Relaxed structures from a DFT study of β-Ga2O3 (C2/m) with In on 4.17% of the Ga sites (1.6×10²¹ cm⁻³); periodic array of neutral dopants, site beside 6 O, at the undoped r2SCAN lattice

They can include metastable forms, forms that only their symmetry keeps from distorting, and reference structures, such as a clean host or a free molecule. Many lattices were held, and may come from another functional.

A doped cell (23 Ga, 1 In and 36 O atoms), relaxed in r2SCAN on the undoped crystal's lattice:
60
Lattice="4.7396 4.5596 5.6432 -4.7396 4.5596 -5.6432 -7.5168 4.5596 5.6385" pbc="T T T"
Ga -4.024 4.522 -3.969
O -3.541 4.565 -2.196
Ga -6.834 7.599 -1.657
O -5.81 6.09 -1.39
Ga -3.916 6.071 -0.996
O -8.165 7.599 -0.357
O -2.027 3.04 -0.346
O -2.036 6.073 -0.328
O -10.219 9.119 0.347
O -4.098 4.554 0.36
O -4.101 7.599 0.391
Ga -8.341 6.075 1.039
Ga -8.341 9.124 1.039
Ga -2.221 1.503 1.057
Ga -2.221 4.577 1.057
Ga -2.219 7.599 1.07
O -0.352 1.4 1.361
O -0.352 4.679 1.361
O -6.437 6.073 1.372
O -0.312 7.599 1.394
O -6.437 9.126 1.372
In 0.756 3.04 1.683
Ga -5.43 4.564 1.665
Ga 0.716 6.117 1.674
Ga -5.449 7.599 1.652
O -2.542 3.04 2.206
O -2.608 6.085 2.223
O -8.702 7.599 2.198
O -2.608 9.113 2.223
O -8.715 10.655 2.194
O -4.947 4.547 3.431
O 1.198 6.074 3.447
O -4.933 7.599 3.396
O -4.947 10.652 3.431
O 1.281 3.04 3.596
Ga -2.064 6.074 3.97
Ga -8.219 7.599 3.971
Ga -2.064 9.124 3.97
Ga -8.239 10.638 3.98
O -7.215 6.077 4.249
O -7.215 9.122 4.249
O -1.07 4.549 4.254
O -1.072 7.599 4.262
O -7.233 12.159 4.261
Ga -5.284 6.08 4.55
Ga -5.284 9.119 4.55
Ga 0.824 4.568 4.647
Ga 0.836 7.599 4.594
Ga -5.323 12.159 4.6
O 2.704 4.566 5.315
O -3.392 6.055 5.275
O -3.392 9.143 5.275
O -5.373 7.599 5.863
O 0.642 6.085 6.003
O -5.479 10.639 5.99
Ga -3.555 7.599 6.652
O -1.675 7.599 7.014
Ga -0.691 6.075 7.308
O -3.976 9.103 7.837
Ga -3.499 9.12 9.623

A doped cell (23 Ga, 1 In and 36 O atoms), relaxed in r2SCAN on the undoped crystal's lattice:
60
Lattice="4.7396 4.5596 5.6432 -4.7396 4.5596 -5.6432 -7.5168 4.5596 5.6385" pbc="T T T"
Ga -4.035 4.554 -3.98
O -3.589 4.55 -2.204
Ga -6.838 7.598 -1.672
O -5.826 6.088 -1.39
Ga -3.92 6.084 -1.062
O -2.033 3.038 -0.36
O -8.16 7.598 -0.353
O -2.041 6.084 -0.345
O -4.075 4.57 0.334
O -4.095 7.599 0.34
O -10.24 9.1 0.339
Ga -2.207 1.517 1.036
Ga -2.208 4.56 1.036
Ga -8.329 6.112 1.036
Ga -2.214 7.598 1.047
Ga -8.328 9.086 1.036
O -0.313 1.505 1.385
O -0.314 4.573 1.384
O -6.409 6.074 1.383
O -0.305 7.599 1.364
O -6.408 9.124 1.381
Ga 0.656 3.04 1.655
Ga -5.359 4.587 1.675
Ga 0.704 6.085 1.664
Ga -5.416 7.599 1.662
O -2.579 3.038 2.197
O -2.587 6.076 2.198
O -8.694 7.599 2.202
O -2.586 9.12 2.198
O -8.77 10.497 2.27
O 1.189 3.04 3.417
O -4.936 4.56 3.45
O 1.15 6.088 3.44
O -4.926 7.599 3.434
O -4.936 10.637 3.45
Ga -2.089 6.064 3.961
Ga -8.217 7.598 3.97
Ga -2.088 9.134 3.961
Ga -8.223 10.614 4.008
O -7.237 12.158 4.199
O -1.088 4.549 4.252
O -7.215 6.087 4.274
O -1.12 7.599 4.275
O -7.215 9.11 4.271
Ga 0.818 4.555 4.582
Ga -5.32 6.074 4.585
Ga 0.802 7.599 4.597
Ga -5.32 9.124 4.586
Ga -5.327 12.158 4.59
O 2.698 4.553 5.299
O -3.429 5.991 5.254
O -3.428 9.207 5.254
O -5.575 7.6 5.945
O 0.665 6.067 5.977
O -5.501 10.655 5.982
In -3.578 7.599 6.733
O -1.537 7.598 7.043
Ga -0.618 6.051 7.319
O -4.029 9.26 7.913
Ga -3.483 9.143 9.651
